Relaxed structures: Na2Hg2CaBi2

Biaxial strain was applied to Na2Hg2CaBi2 in the (0001) plane. Positive strain is tensile. Indices refer to the conventional cell of the ordered crystal (R-3m). The atoms and the rest of the lattice relaxed, so that the only stress is the imposed one.

Na2Hg2CaBi2 (R-3m), relaxed in HSE06:
{"group": "R-3m", "cell": {"a": 5.255, "c": 26.606}, "sites": [["Bi", "6c", 0, 0, 0.2573], ["Ca", "3a", 0, 0, 0], ["Hg", "6c", 0, 0, 0.3837], ["Na", "6c", 0, 0, 0.132]]}

Na2Hg2CaBi2 (R-3m), -2% biaxial strain in the (0001) plane, relaxed in r2SCAN:
{"group": "R-3m", "cell": {"a": 5.121, "c": 27.183}, "sites": [["Bi", "6c", 0, 0, 0.2548], ["Ca", "3a", 0, 0, 0], ["Hg", "6c", 0, 0, 0.3819], ["Na", "6c", 0, 0, 0.1316]]}

Na2Hg2CaBi2 (R-3m), -2% biaxial strain in the (0001) plane, relaxed in PBEsol:
{"group": "R-3m", "cell": {"a": 5.076, "c": 27.038}, "sites": [["Bi", "6c", 0, 0, 0.2563], ["Ca", "3a", 0, 0, 0], ["Hg", "6c", 0, 0, 0.3812], ["Na", "6c", 0, 0, 0.1318]]}

Na2Hg2CaBi2 (R-3m), -2% biaxial strain in the (0001) plane, relaxed in HSE06:
{"group": "R-3m", "cell": {"a": 5.15, "c": 27.123}, "sites": [["Bi", "6c", 0, 0, 0.2563], ["Ca", "3a", 0, 0, 0], ["Hg", "6c", 0, 0, 0.3829], ["Na", "6c", 0, 0, 0.132]]}

Na2Hg2CaBi2 (R-3m), -1% biaxial strain in the (0001) plane, relaxed in r2SCAN:
{"group": "R-3m", "cell": {"a": 5.173, "c": 26.9}, "sites": [["Bi", "6c", 0, 0, 0.2557], ["Ca", "3a", 0, 0, 0], ["Hg", "6c", 0, 0, 0.3824], ["Na", "6c", 0, 0, 0.1315]]}

Na2Hg2CaBi2 (R-3m), -1% biaxial strain in the (0001) plane, relaxed in PBEsol:
{"group": "R-3m", "cell": {"a": 5.128, "c": 26.711}, "sites": [["Bi", "6c", 0, 0, 0.2571], ["Ca", "3a", 0, 0, 0], ["Hg", "6c", 0, 0, 0.3817], ["Na", "6c", 0, 0, 0.1316]]}

Na2Hg2CaBi2 (R-3m), -1% biaxial strain in the (0001) plane, relaxed in HSE06:
{"group": "R-3m", "cell": {"a": 5.202, "c": 26.824}, "sites": [["Bi", "6c", 0, 0, 0.2569], ["Ca", "3a", 0, 0, 0], ["Hg", "6c", 0, 0, 0.3833], ["Na", "6c", 0, 0, 0.132]]}

Na2Hg2CaBi2 (R-3m), +1% biaxial strain in the (0001) plane, relaxed in r2SCAN:
{"group": "R-3m", "cell": {"a": 5.278, "c": 26.472}, "sites": [["Bi", "6c", 0, 0, 0.2568], ["Ca", "3a", 0, 0, 0], ["Hg", "6c", 0, 0, 0.3837], ["Na", "6c", 0, 0, 0.1315]]}

Na2Hg2CaBi2 (R-3m), +1% biaxial strain in the (0001) plane, relaxed in PBEsol:
{"group": "R-3m", "cell": {"a": 5.232, "c": 26.273}, "sites": [["Bi", "6c", 0, 0, 0.258], ["Ca", "3a", 0, 0, 0], ["Hg", "6c", 0, 0, 0.3829], ["Na", "6c", 0, 0, 0.1316]]}

Na2Hg2CaBi2 (R-3m), +1% biaxial strain in the (0001) plane, relaxed in HSE06:
{"group": "R-3m", "cell": {"a": 5.307, "c": 26.428}, "sites": [["Bi", "6c", 0, 0, 0.2576], ["Ca", "3a", 0, 0, 0], ["Hg", "6c", 0, 0, 0.384], ["Na", "6c", 0, 0, 0.1321]]}

Na2Hg2CaBi2 (R-3m), +2% biaxial strain in the (0001) plane, relaxed in r2SCAN:
{"group": "R-3m", "cell": {"a": 5.33, "c": 26.311}, "sites": [["Bi", "6c", 0, 0, 0.2572], ["Ca", "3a", 0, 0, 0], ["Hg", "6c", 0, 0, 0.3842], ["Na", "6c", 0, 0, 0.1317]]}

Na2Hg2CaBi2 (R-3m), +2% biaxial strain in the (0001) plane, relaxed in PBEsol:
{"group": "R-3m", "cell": {"a": 5.283, "c": 26.104}, "sites": [["Bi", "6c", 0, 0, 0.2583], ["Ca", "3a", 0, 0, 0], ["Hg", "6c", 0, 0, 0.3834], ["Na", "6c", 0, 0, 0.1317]]}

Na2Hg2CaBi2 (R-3m), +2% biaxial strain in the (0001) plane, relaxed in HSE06:
{"group": "R-3m", "cell": {"a": 5.36, "c": 26.276}, "sites": [["Bi", "6c", 0, 0, 0.2579], ["Ca", "3a", 0, 0, 0], ["Hg", "6c", 0, 0, 0.3844], ["Na", "6c", 0, 0, 0.1323]]}

Na2Hg2CaBi2 (R-3m), +2% biaxial strain in the (0001) plane, other dimensions held, relaxed in r2SCAN:
{"group": "R-3m", "cell": {"a": 5.33, "c": 26.665}, "sites": [["Bi", "6c", 0, 0, 0.2574], ["Ca", "3a", 0, 0, 0], ["Hg", "6c", 0, 0, 0.3834], ["Na", "6c", 0, 0, 0.1314]]}

Na2Hg2CaBi2 (R-3m), +2% biaxial strain in the (0001) plane, other dimensions held, relaxed in PBEsol:
{"group": "R-3m", "cell": {"a": 5.283, "c": 26.475}, "sites": [["Bi", "6c", 0, 0, 0.2586], ["Ca", "3a", 0, 0, 0], ["Hg", "6c", 0, 0, 0.3826], ["Na", "6c", 0, 0, 0.1314]]}

Na2Hg2CaBi2 (R-3m), +2% biaxial strain in the (0001) plane, other dimensions held, relaxed in HSE06:
{"group": "R-3m", "cell": {"a": 5.36, "c": 26.605}, "sites": [["Bi", "6c", 0, 0, 0.2581], ["Ca", "3a", 0, 0, 0], ["Hg", "6c", 0, 0, 0.3838], ["Na", "6c", 0, 0, 0.132]]}
